Hexagonal TiMoCAs from first principles

This crystal was modelled from TiNbCAs (P-6m2) by replacing Nb by Mo.

Structure relaxed by r2SCAN in our DFT code. Relaxed separately: the hybrid HSE06 (our DFT code) and PBEsol (our DFT code).

Computing times, on virtual CPUs of a shared AMD EPYC server
Method | k-points | One run
r2SCAN (our DFT code) | 14×14×4 | 60 s on 1 CPU
PBEsol (our DFT code) | 14×14×4 | 56 s on 1 CPU
SCAN (VASP) | 14×14×4 | not given
r2SCAN-L (VASP) | 14×14×4 | not given
HSE06 (our DFT code) | 11×11×3 | 44 s on 6 CPUs
One run is the wall time to compute the 8-atom cell from scratch, at fixed geometry with those k-points, plus any analysis of its bands, orbitals and charges, which differs between methods.

The formation energy's elemental references include diamond-cubic C. The resistivity is only the part that phonons cause in a perfect, ordered crystal, by the Boltzmann equation with harmonic phonons and no thermal expansion. In tests, half of 74 compounds measured 1.1 to 2 times r2SCAN's value, or 1.2 to 2.1 times PBEsol's, in part from their defects. A quarter measured more, carbides often several times as much, and a few about a third less than was computed. The mean over directions is the inverse of the mean conductivity, and is near a polycrystal's value. HSE06 tends to make a metal's bands too wide and its moments too large, so a GGA is often nearer to measurement. The density of states is a broadened average over interpolated bands, and can be 20% or more from the value at the Fermi level itself.

The crystal is hexagonal (P-6m2). Its primitive cell in extended XYZ format, in Å:
8
Lattice="3.2072 0 0 -1.6036 2.7775 0 0 0 11.8192" pbc="T T T"
C 1.604 0.926 2.991
C 1.604 0.926 8.828
Ti 0 0 4.1
Ti 0 0 7.719
As 0 0 0
As 0 1.852 5.91
Mo 0 1.852 1.882
Mo 0 1.852 9.937

Formation energy (eV/atom): r2SCAN gives −0.667, HSE06 gives −0.655, PBEsol gives −0.655
Volume per atom (Å³): r2SCAN gives 13.16, HSE06 gives 12.88, PBEsol gives 12.86
Resistivity from phonons at 300 K (mean over directions), in μΩ cm: r2SCAN gives 59.4, PBEsol gives 46.2
Bulk modulus (GPa): PBEsol gives 217
Density of states at E_F (states/eV per atom): r2SCAN gives 0.39, HSE06 gives 0.30, PBEsol gives 0.40

It has no band gap in r2SCAN, and the states at the Fermi level are mainly Mo d and Ti d. It has none in HSE06 either.

At 0 K, r2SCAN finds no imaginary vibration in a supercell of 400 atoms.